Computed properties of MnCoNi4 (Pmmm)

The starting structure is a calculated one from the Alexandria database (agm005731941).

VASP relaxed the cell in PBEsol, with PBE PAW potentials (Mn_pv, Co, Ni), a 500 eV cutoff, Gaussian smearing of 0.1 eV. A copy was also relaxed with the machine-learned potential MACE-MPA-0 and r2SCAN (VASP).

Computing times, on virtual CPUs of a shared Intel Xeon server
Method | k-points | One run
PBEsol (VASP) | 14×10×5 | not given
r2SCAN (VASP) | 14×10×5 | not given
SCAN+rVV10 (VASP) | 14×10×5 | not given
MACE-MPA-0 | n/a | under 1 s on 1 CPU
PBEsol+DMFT (w2dynamics) | 16×12×6 | 12 min on 16 CPUs
One run is the wall time to compute the 6-atom cell from scratch, at fixed geometry with those k-points, plus any analysis of its bands, orbitals and charges, which differs between methods. DMFT's k-points and times are for primitive cells, which can have fewer atoms, and one run covers its bands and all the iterations of its loop.

The formation energy's elemental references include antiferromagnetic fcc Mn. The density of states is a broadened average over interpolated bands, and can be 20% or more from the value at the Fermi level itself. Bulk MnCoNi4 was computed with parallel spins. At its relaxed geometry under PBEsol, one antiparallel start ends about 35 meV per magnetic atom higher, and no other order was tried.

data_MnCoNi4
_symmetry_space_group_name_H-M 'Pmmm'
_symmetry_Int_Tables_number 47
_cell_length_a 2.458
_cell_length_b 3.466
_cell_length_c 7.407
_cell_angle_alpha 90
_cell_angle_beta 90
_cell_angle_gamma 90
loop_
_atom_site_label
_atom_site_fract_x
_atom_site_fract_y
_atom_site_fract_z
Mn1 0 0 0
Co1 0.5 0.5 0.5
Ni1 0 0 0.3357
Ni2 0.5 0.5 0.168

At 0 K, MACE-MPA-0 finds no imaginary vibration in a supercell of 48 atoms.

Property | Method and value
Formation energy (eV/atom) | PBEsol gives −0.004, MACE-MPA-0 gives −0.012
Spin moment per atom (μB) | PBEsol gives 0.96, r2SCAN gives 1.34
Volume per atom (Å³) | PBEsol gives 10.52, MACE-MPA-0 gives 11.26
Bulk modulus (GPa) | MACE-MPA-0 gives 173
Density of states at E_F (states/eV per atom) | PBEsol gives 1.35, r2SCAN gives 0.84

It has no band gap in PBEsol, and the states at the Fermi level are mainly Ni d and Mn d. Dynamical mean-field theory (PBEsol+DMFT in w2dynamics; U = 7.3 eV and J = 0.88 eV on Co d; U = 6 eV and J = 0.76 eV on Mn d; U = 8.5 eV and J = 0.93 eV on Ni d) describes the paramagnet at 600 K. Such results depend on U and J. The paramagnet is a metal whose carriers scatter off the localised d electrons of Mn, so no mass enhancement is given. It has unscreened d moments of up to 3.0 μB.